Relaxed structures: Co

In pure Co, one Co atom in 36 was replaced by Cr, Ta or Re. All runs used one cell of 36 atoms, in which the atoms and the lattice relaxed.

Cr substituting for Co in Co (P63/mmc), 1 in 36, spin-polarized, relaxed in PBEsol (doubtful):
{"group": "P-6m2", "cell": {"a": 7.376, "c": 7.923}, "sites": [["Co", "1b", 0, 0, 0.5], ["Co", "1c", "1/3", "2/3", 0], ["Co", "1d", "1/3", "2/3", 0.5], ["Co", "1e", "2/3", "1/3", 0], ["Co", "1f", "2/3", "1/3", 0.5], ["Co", "6l", 0.0002, 0.3339, 0], ["Co", "6m", 0.3334, 0.0002, 0.5], ["Co", "6n", 0.1109, 0.5554, 0.25], ["Co", "6n", 0.1116, 0.2231, 0.2497], ["Co", "6n", 0.4439, 0.222, 0.2496], ["Cr", "1a", 0, 0, 0]]}

Ta substituting for Co in Co (P63/mmc), 1 in 36, spin-polarized, relaxed in PBEsol:
{"group": "P-6m2", "cell": {"a": 7.411, "c": 7.975}, "sites": [["Co", "1b", 0, 0, 0.5], ["Co", "1c", "1/3", "2/3", 0], ["Co", "1d", "1/3", "2/3", 0.5], ["Co", "1e", "2/3", "1/3", 0], ["Co", "1f", "2/3", "1/3", 0.5], ["Co", "6l", 0.0008, 0.3401, 0], ["Co", "6m", 0.3361, 0.0018, 0.5], ["Co", "6n", 0.1114, 0.5557, 0.2507], ["Co", "6n", 0.1142, 0.2283, 0.2572], ["Co", "6n", 0.4427, 0.2213, 0.2486], ["Ta", "1a", 0, 0, 0]]}

Re substituting for Co in Co (P63/mmc), 1 in 36, spin-polarized, relaxed in PBEsol:
{"group": "P-6m2", "cell": {"a": 7.394, "c": 7.936}, "sites": [["Co", "1b", 0, 0, 0.5], ["Co", "1c", "1/3", "2/3", 0], ["Co", "1d", "1/3", "2/3", 0.5], ["Co", "1e", "2/3", "1/3", 0], ["Co", "1f", "2/3", "1/3", 0.5], ["Co", "6l", 0.0002, 0.3365, 0], ["Co", "6m", 0.3344, 0.0009, 0.5], ["Co", "6n", 0.111, 0.5555, 0.2504], ["Co", "6n", 0.1128, 0.2256, 0.252], ["Co", "6n", 0.444, 0.222, 0.2497], ["Re", "1a", 0, 0, 0]]}
